Relaxed structures: MgVGe

In MgVGe at 4 GPa, every Ge atom was replaced by Si, Sn or Pb. Each began in the structure of MgVGe, and the atoms and the lattice relaxed at 4 GPa within its symmetry.

MgVGe (P4/nmm), at 4 GPa, relaxed in MS-PBEl (VASP):
{"group": "P4/nmm", "origin": 2, "cell": {"a": 3.787, "c": 6.745}, "sites": [["Ge", "2c", 0.25, 0.25, 0.2546], ["Mg", "2c", 0.25, 0.25, 0.657], ["V", "2a", 0.25, 0.75, 0]]}

MgVGe (P4/nmm), at 4 GPa, relaxed in SCAN (VASP):
{"group": "P4/nmm", "origin": 2, "cell": {"a": 3.761, "c": 6.727}, "sites": [["Ge", "2c", 0.25, 0.25, 0.2553], ["Mg", "2c", 0.25, 0.25, 0.657], ["V", "2a", 0.25, 0.75, 0]]}

MgVGe (P4/nmm), at 4 GPa, relaxed in HSE12s+SOC (our DFT code):
{"group": "P4/nmm", "origin": 2, "cell": {"a": 3.762, "c": 6.73}, "sites": [["Ge", "2c", 0.25, 0.25, 0.2537], ["Mg", "2c", 0.25, 0.25, 0.6581], ["V", "2a", 0.25, 0.75, 0]]}

MgVSi (P4/nmm), at 4 GPa, relaxed in r2SCAN (our DFT code):
{"group": "P4/nmm", "origin": 2, "cell": {"a": 3.754, "c": 6.65}, "sites": [["Mg", "2c", 0.25, 0.25, 0.6561], ["Si", "2c", 0.25, 0.25, 0.2476], ["V", "2a", 0.25, 0.75, 0]]}

MgVSi (P4/nmm), at 4 GPa, relaxed in PBEsol (our DFT code):
{"group": "P4/nmm", "origin": 2, "cell": {"a": 3.731, "c": 6.634}, "sites": [["Mg", "2c", 0.25, 0.25, 0.6546], ["Si", "2c", 0.25, 0.25, 0.2472], ["V", "2a", 0.25, 0.75, 0]]}

MgVSi (P4/nmm), at 4 GPa, relaxed in MS-PBEl (VASP):
{"group": "P4/nmm", "origin": 2, "cell": {"a": 3.768, "c": 6.683}, "sites": [["Mg", "2c", 0.25, 0.25, 0.6551], ["Si", "2c", 0.25, 0.25, 0.2476], ["V", "2a", 0.25, 0.75, 0]]}

MgVSi (P4/nmm), at 4 GPa, relaxed in SCAN (VASP):
{"group": "P4/nmm", "origin": 2, "cell": {"a": 3.737, "c": 6.645}, "sites": [["Mg", "2c", 0.25, 0.25, 0.655], ["Si", "2c", 0.25, 0.25, 0.2483], ["V", "2a", 0.25, 0.75, 0]]}

MgVSi (P4/nmm), at 4 GPa, relaxed in HSE06 (our DFT code):
{"group": "P4/nmm", "origin": 2, "cell": {"a": 3.742, "c": 6.642}, "sites": [["Mg", "2c", 0.25, 0.25, 0.6559], ["Si", "2c", 0.25, 0.25, 0.2458], ["V", "2a", 0.25, 0.75, 0]]}

MgVSi (P4/nmm), at 4 GPa, relaxed in HSE12s+SOC (our DFT code):
{"group": "P4/nmm", "origin": 2, "cell": {"a": 3.733, "c": 6.646}, "sites": [["Mg", "2c", 0.25, 0.25, 0.656], ["Si", "2c", 0.25, 0.25, 0.2458], ["V", "2a", 0.25, 0.75, 0]]}

MgVSi (P4/nmm), at 4 GPa, relaxed in LDA (CP2K):
{"group": "P4/nmm", "origin": 2, "cell": {"a": 3.714, "c": 6.585}, "sites": [["Mg", "2c", 0.25, 0.25, 0.6529], ["Si", "2c", 0.25, 0.25, 0.2455], ["V", "2a", 0.25, 0.75, 0]]}

MgVSn (P4/nmm), at 4 GPa, relaxed in r2SCAN (our DFT code):
{"group": "P4/nmm", "origin": 2, "cell": {"a": 3.992, "c": 7.001}, "sites": [["Mg", "2c", 0.25, 0.25, 0.6781], ["Sn", "2c", 0.25, 0.25, 0.269], ["V", "2a", 0.25, 0.75, 0]]}

MgVSn (P4/nmm), at 4 GPa, relaxed in PBEsol (our DFT code):
{"group": "P4/nmm", "origin": 2, "cell": {"a": 3.966, "c": 6.962}, "sites": [["Mg", "2c", 0.25, 0.25, 0.6775], ["Sn", "2c", 0.25, 0.25, 0.2688], ["V", "2a", 0.25, 0.75, 0]]}

MgVSn (P4/nmm), at 4 GPa, relaxed in MS-PBEl (VASP):
{"group": "P4/nmm", "origin": 2, "cell": {"a": 3.985, "c": 7.04}, "sites": [["Mg", "2c", 0.25, 0.25, 0.6753], ["Sn", "2c", 0.25, 0.25, 0.2684], ["V", "2a", 0.25, 0.75, 0]]}

MgVSn (P4/nmm), at 4 GPa, relaxed in SCAN (VASP):
{"group": "P4/nmm", "origin": 2, "cell": {"a": 3.973, "c": 6.997}, "sites": [["Mg", "2c", 0.25, 0.25, 0.6772], ["Sn", "2c", 0.25, 0.25, 0.27], ["V", "2a", 0.25, 0.75, 0]]}

MgVSn (P4/nmm), at 4 GPa, relaxed in HSE06 (our DFT code):
{"group": "P4/nmm", "origin": 2, "cell": {"a": 3.971, "c": 6.997}, "sites": [["Mg", "2c", 0.25, 0.25, 0.6776], ["Sn", "2c", 0.25, 0.25, 0.2692], ["V", "2a", 0.25, 0.75, 0]]}

MgVSn (P4/nmm), at 4 GPa, relaxed in HSE12s+SOC (our DFT code):
{"group": "P4/nmm", "origin": 2, "cell": {"a": 3.986, "c": 7.007}, "sites": [["Mg", "2c", 0.25, 0.25, 0.6762], ["Sn", "2c", 0.25, 0.25, 0.2691], ["V", "2a", 0.25, 0.75, 0]]}

MgVSn (P4/nmm), at 4 GPa, relaxed in LDA (CP2K):
{"group": "P4/nmm", "origin": 2, "cell": {"a": 3.948, "c": 6.898}, "sites": [["Mg", "2c", 0.25, 0.25, 0.6767], ["Sn", "2c", 0.25, 0.25, 0.2662], ["V", "2a", 0.25, 0.75, 0]]}

MgVPb (P4/nmm), at 4 GPa, relaxed in r2SCAN (our DFT code):
{"group": "P4/nmm", "origin": 2, "cell": {"a": 4.027, "c": 7.09}, "sites": [["Mg", "2c", 0.25, 0.25, 0.6865], ["Pb", "2c", 0.25, 0.25, 0.2789], ["V", "2a", 0.25, 0.75, 0]]}

MgVPb (P4/nmm), at 4 GPa, relaxed in PBEsol (our DFT code):
{"group": "P4/nmm", "origin": 2, "cell": {"a": 4.007, "c": 7.046}, "sites": [["Mg", "2c", 0.25, 0.25, 0.6868], ["Pb", "2c", 0.25, 0.25, 0.2788], ["V", "2a", 0.25, 0.75, 0]]}

MgVPb (P4/nmm), at 4 GPa, relaxed in LDA (Quantum ESPRESSO):
{"group": "P4/nmm", "origin": 2, "cell": {"a": 3.961, "c": 6.973}, "sites": [["Mg", "2c", 0.25, 0.25, 0.6861], ["Pb", "2c", 0.25, 0.25, 0.2787], ["V", "2a", 0.25, 0.75, 0]]}

MgVPb (P4/nmm), at 4 GPa, relaxed in MS-PBEl (VASP):
{"group": "P4/nmm", "origin": 2, "cell": {"a": 4.028, "c": 7.137}, "sites": [["Mg", "2c", 0.25, 0.25, 0.6835], ["Pb", "2c", 0.25, 0.25, 0.2777], ["V", "2a", 0.25, 0.75, 0]]}

MgVPb (P4/nmm), at 4 GPa, relaxed in SCAN (VASP):
{"group": "P4/nmm", "origin": 2, "cell": {"a": 4.003, "c": 7.073}, "sites": [["Mg", "2c", 0.25, 0.25, 0.684], ["Pb", "2c", 0.25, 0.25, 0.2785], ["V", "2a", 0.25, 0.75, 0]]}

MgVPb (P4/nmm), at 4 GPa, relaxed in HSE06 (our DFT code):
{"group": "P4/nmm", "origin": 2, "cell": {"a": 4.007, "c": 7.084}, "sites": [["Mg", "2c", 0.25, 0.25, 0.6856], ["Pb", "2c", 0.25, 0.25, 0.2791], ["V", "2a", 0.25, 0.75, 0]]}

MgVPb (P4/nmm), at 4 GPa, relaxed in HSE12s+SOC (our DFT code):
{"group": "P4/nmm", "origin": 2, "cell": {"a": 4.039, "c": 7.075}, "sites": [["Mg", "2c", 0.25, 0.25, 0.683], ["Pb", "2c", 0.25, 0.25, 0.2779], ["V", "2a", 0.25, 0.75, 0]]}
